Relaxed structures: WGeSi

The outermost plane of Ge on both faces of a (010) film of WGeSi was replaced by C, Pd or Ta. The film has 12 atoms in its cell. They relaxed, at the in-plane lattice that an earlier step gave it.

A (010) film of WGeSi, about 8 Å thick ({001} on the underlying tetragonal axes), relaxed in PBE (Quantum ESPRESSO):
12
Lattice="4.6457 0 0 0 4.655 0 0 0 19.6959" pbc="T T F"
Ge 3.484 2.328 6.259
Si 1.161 0 6.738
W 3.484 0 7.824
W 1.161 2.328 7.919
Si 3.484 2.328 9.084
Ge 1.161 0 9.228
Ge 3.484 0 10.468
Si 1.161 2.328 10.612
W 3.484 2.328 11.777
W 1.161 0 11.872
Si 3.484 0 12.958
Ge 1.161 2.328 13.437

A (010) film of WGeSi, about 8 Å thick ({001} on the underlying tetragonal axes), with C for the outermost Ge, relaxed in PBE (Quantum ESPRESSO):
12
Lattice="4.6457 0 0 0 4.655 0 0 0 20.1926" pbc="T T F"
Si 1.161 0 6.759
C 3.484 2.328 7.663
W 3.484 0 8.067
W 1.161 2.328 8.101
Ge 1.161 0 9.419
Si 3.484 2.328 9.575
Si 1.161 2.328 10.617
Ge 3.484 0 10.773
W 1.161 0 12.125
W 3.484 2.328 12.091
C 1.161 2.328 12.53
Si 3.484 0 13.433

A (010) film of WGeSi, about 8 Å thick ({001} on the underlying tetragonal axes), with Pd for the outermost Ge, relaxed in PBE (Quantum ESPRESSO):
12
Lattice="4.6457 0 0 0 4.655 0 0 0 20.1926" pbc="T T F"
Pd 3.484 2.328 6.5
Si 1.161 0 6.885
W 3.484 0 8.087
W 1.161 2.328 8.176
Si 3.484 2.328 9.302
Ge 1.161 0 9.441
Ge 3.484 0 10.751
Si 1.161 2.328 10.891
W 3.484 2.328 12.016
W 1.161 0 12.105
Si 3.484 0 13.308
Pd 1.161 2.328 13.693

A (010) film of WGeSi, about 8 Å thick ({001} on the underlying tetragonal axes), with Ta for the outermost Ge, relaxed in PBE (Quantum ESPRESSO):
12
Lattice="4.6457 0 0 0 4.655 0 0 0 20.1926" pbc="T T F"
Si 1.161 0 6.572
Ta 3.484 2.328 6.652
W 3.484 0 8.082
W 1.161 2.328 8.149
Ge 1.161 0 9.399
Si 3.484 2.328 9.367
Ge 3.484 0 10.794
Si 1.161 2.328 10.826
W 3.484 2.328 12.044
W 1.161 0 12.11
Ta 1.161 2.328 13.54
Si 3.484 0 13.62
